Crystal record: AgZnBi (C2/m)

The starting structure is a calculated one from the Alexandria database (agm001035575).

Method
The geometry is from r2SCAN (our DFT code, 500 eV cutoff) under symmetry constraints. Values from the hybrid HSE06 (our DFT code) and PBEsol (our DFT code) follow a separate relaxation.

Computing times, on virtual CPUs of a shared AMD EPYC server
Method | k-points | One run
r2SCAN (our DFT code) | 9×9×5 | 78 s on 1 CPU
r2SCAN (VASP) | 9×9×5 | not given
PBEsol (our DFT code) | 9×9×5 | 56 s on 1 CPU
TM (VASP) | 9×9×5 | not given
r2SCAN+SOC (our DFT code) | 9×9×5 | 1.7 min on 2 CPUs
HSE06 (our DFT code) | 7×7×4 | 47 s on 4 CPUs
HISS (our DFT code) | 7×7×4 | 44 s on 4 CPUs
One run is the wall time to compute the 6-atom cell from scratch, at fixed geometry with those k-points, plus any analysis of its bands, orbitals and charges, which differs between methods.

HSE06 tends to make a metal's bands too wide and its moments too large, so a GGA is often nearer to measurement. The density of states is a broadened average over interpolated bands, and can be 20% or more from the value at the Fermi level itself. The k-mesh alone can make changes of about 3% in the density of states, so its trend here is hardly resolved.

Structure
The crystal is monoclinic (C2/m). Its primitive cell in JSON:
{"lattice_angstrom": [[-1.8627, 3.605, -2.2954], [-1.8627, 3.605, 2.2954], [8.136, 0.22, 0.0]], "species": ["Zn", "Zn", "Ag", "Ag", "Bi", "Bi"], "fractional": [[0.4827, 0.4827, 0.3282], [0.5173, 0.5173, 0.6718], [0.1734, 0.1734, 0.3817], [0.8266, 0.8266, 0.6183], [0.2467, 0.2467, 0.829], [0.7533, 0.7533, 0.171]]}

Properties
Property | Method and value
Formation energy (eV/atom) | r2SCAN gives 0.078, HSE06 gives 0.035, PBEsol gives 0.053
Volume per atom (Å³) | r2SCAN gives 22.76, HSE06 gives 22.93, PBEsol gives 21.76
Bulk modulus (GPa) | HSE06 gives 49, PBEsol gives 63
Density of states at E_F (states/eV per atom) | r2SCAN gives 0.25, HSE06 gives 0.21, PBEsol gives 0.22
Shear modulus (GPa) | PBEsol gives 19
Debye temperature from elasticity (K) | PBEsol gives 170

It has no band gap in r2SCAN. It has none in HSE06 or HISS either.

Stability
At 0 K, PBEsol finds no imaginary vibration at the zone centre. In r2SCAN it is unstable against its elements.